Relaxed structures: CdTe

In CdTe, every Cd atom was replaced by Mg, Zn, Hg or Pb. Each began in the structure of CdTe, and the atoms and the lattice relaxed within its symmetry.

MgTe (P63mc), relaxed in LDA (VASP):
{"group": "P6_3mc", "cell": {"a": 4.519, "c": 7.353}, "sites": [["Mg", "2b", "1/3", "2/3", 0.9993], ["Te", "2b", "1/3", "2/3", 0.3757]]}

HgTe (P63mc), relaxed in LDA (VASP):
{"group": "P6_3mc", "cell": {"a": 4.557, "c": 7.482}, "sites": [["Hg", "2b", "1/3", "2/3", 0.0004], ["Te", "2b", "1/3", "2/3", 0.3746]]}

PbTe (P63/mmc), unstable to distortion according to a learned potential, relaxed in LDA (VASP):
{"group": "P6_3/mmc", "cell": {"a": 5.382, "c": 6.436}, "sites": [["Pb", "2d", "1/3", "2/3", 0.75], ["Te", "2c", "1/3", "2/3", 0.25]]}

HgTe (P63mc), held on the lattice of CdTe, relaxed in LDA (VASP):
{"group": "P6_3mc", "cell": {"a": 4.534, "c": 7.444}, "sites": [["Hg", "2b", "1/3", "2/3", 0.0004], ["Te", "2b", "1/3", "2/3", 0.3746]]}
